Relaxed structures: TiO2

The outermost plane of O on both faces of a (100) film of TiO2 was replaced by S or Se. The film has 24 atoms in its cell. They relaxed, at the in-plane lattice that an earlier step gave it.

A (100) film of TiO2, about 12 Å thick, relaxed in PBEsol (Quantum ESPRESSO):
24
Lattice="3.7395 0 0 0 6.5396 0 0 0 24.3163" pbc="T T F"
O 0 3.435 6.454
Ti 1.87 3.606 7
O 0 0.627 7.726
O 1.87 5.18 7.708
Ti 1.87 0.436 8.144
O 1.87 2.518 8.514
O 1.87 0.414 9.971
Ti 1.87 2.497 10.391
O 0 2.345 10.829
O 1.87 4.298 10.806
Ti 1.87 5.905 11.551
O 0 6.183 12.029
O 1.87 1.568 12.288
Ti 0 1.846 12.765
O 0 3.453 13.51
O 1.87 5.406 13.488
Ti 0 5.254 13.926
O 0 0.797 14.345
O 0 5.233 15.802
Ti 0 0.776 16.173
O 1.87 0.585 16.591
O 0 2.571 16.608
Ti 0 4.145 17.316
O 1.87 4.316 17.862

A (100) film of TiO2, about 12 Å thick, with S for the outermost O, relaxed in PBEsol (Quantum ESPRESSO):
24
Lattice="3.7395 0 0 0 6.5396 0 0 0 24.4587" pbc="T T F"
S 0 3.219 5.8
Ti 1.87 3.601 7.064
O 1.87 5.197 7.72
O 0 0.611 7.854
Ti 1.87 0.442 8.212
O 1.87 2.52 8.579
O 1.87 0.412 10.047
Ti 1.87 2.491 10.468
O 0 2.345 10.895
O 1.87 4.295 10.875
Ti 1.87 5.904 11.616
O 0 6.179 12.101
O 1.87 1.572 12.358
Ti 0 1.847 12.843
O 0 3.456 13.584
O 1.87 5.407 13.563
Ti 0 5.26 13.991
O 0 0.799 14.411
O 0 5.232 15.88
Ti 0 0.77 16.247
O 1.87 0.601 16.605
O 0 2.554 16.739
Ti 0 4.15 17.395
S 1.87 4.532 18.658

A (100) film of TiO2, about 12 Å thick, with Se for the outermost O, relaxed in PBEsol (Quantum ESPRESSO):
24
Lattice="3.7395 0 0 0 6.5396 0 0 0 24.4587" pbc="T T F"
Se 0 3.166 5.617
Ti 1.87 3.604 7.064
O 1.87 5.213 7.685
O 0 0.615 7.862
Ti 1.87 0.451 8.208
O 1.87 2.526 8.58
O 1.87 0.413 10.046
Ti 1.87 2.491 10.472
O 0 2.345 10.898
O 1.87 4.297 10.872
Ti 1.87 5.906 11.613
O 0 6.18 12.1
O 1.87 1.572 12.359
Ti 0 1.845 12.846
O 0 3.454 13.586
O 1.87 5.406 13.561
Ti 0 5.26 13.987
O 0 0.799 14.413
O 0 5.226 15.878
Ti 0 0.761 16.25
O 1.87 0.597 16.596
O 0 2.538 16.774
Ti 0 4.147 17.394
Se 1.87 4.586 18.842
